Relaxed structures: KBiHf2O6

In KBiHf2O6, every Bi atom was replaced by Sc, Ti, Ru or La. Each began in the structure of KBiHf2O6, and the atoms and the lattice relaxed within its symmetry.

KLaHf2O6 (C2/m), relaxed in PBE:
{"group": "C2/m", "cell": {"a": 11.887, "b": 5.754, "c": 6.066, "beta": 112.48}, "sites": [["Hf", "4i", 0.2238, 0, 0.5915], ["K", "2d", 0, 0.5, 0.5], ["La", "2a", 0, 0, 0], ["O", "4i", 0.1314, 0, 0.789], ["O", "8j", 0.142, 0.2445, 0.3222]]}
